Crystal record: WCu4Al3 (P4/mmm)

The starting structure is that of AlCu (Pm-3m), with 1/4 of the Al replaced by W in one ordered arrangement.

r2SCAN: meta-GGA DFT (our DFT code), gave the structure
HSE06: hybrid DFT (our DFT code), at the r2SCAN geometry
PBEsol: plane-wave DFT (our DFT code), relaxed for itself
PET-OMat-S: machine-learned potential, relaxed for itself

Computing times, on virtual CPUs of a shared AMD EPYC server
Method | k-points | One run
r2SCAN (our DFT code) | 14×14×3 | 64 s on 1 CPU
r2SCAN (VASP) | 14×14×3 | not given
PBEsol (our DFT code) | 14×14×3 | 42 s on 1 CPU
r2SCAN+SOC (our DFT code) | 14×14×3 | 2.4 min on 1 CPU
HSE06 (our DFT code) | 13×13×3 | 84 s on 8 CPUs
HSEsol (our DFT code) | 13×13×3 | 56 s on 8 CPUs
PET-OMat-S | n/a | under 1 s on 1 CPU
One run is the wall time to compute the 8-atom cell from scratch, at fixed geometry with those k-points, plus any analysis of its bands, orbitals and charges, which differs between methods.

HSE06 tends to make a metal's bands too wide and its moments too large, so a GGA is often nearer to measurement. The density of states is a broadened average over interpolated bands, and can be 20% or more from the value at the Fermi level itself.

The crystal is tetragonal (P4/mmm). Its primitive cell in JSON:
{"lattice_angstrom": [[2.8558, 0.0, 0.0], [0.0, 2.8558, 0.0], [0.0, 0.0, 12.7003]], "species": ["Al", "Al", "Al", "Cu", "Cu", "Cu", "Cu", "W"], "fractional": [[0.0, 0.0, 0.2468], [0.0, 0.0, 0.7532], [0.0, 0.0, 0.0], [0.5, 0.5, 0.3606], [0.5, 0.5, 0.6394], [0.5, 0.5, 0.8762], [0.5, 0.5, 0.1238], [0.0, 0.0, 0.5]]}

Property | r2SCAN | HSE06 | PBEsol | PET-OMat-S
Formation energy (eV/atom) | −0.057 | n/a | −0.054 | −0.055
Volume per atom (Å³) | 12.95 | n/a | 12.92 | 13.32
Bulk modulus (GPa) | n/a | n/a | n/a | 138
Density of states at E_F (states/eV per atom) | 0.22 | 0.14 | 0.29 | n/a
Highest phonon at Γ (cm⁻¹) | n/a | n/a | 296 | 282

It has no band gap in r2SCAN. It has none in HSE06 or HSEsol either. The force field EAM disagrees on the volume per atom, giving 14.33 Å³.

At 0 K, PBEsol finds almost no stiffness against one strain.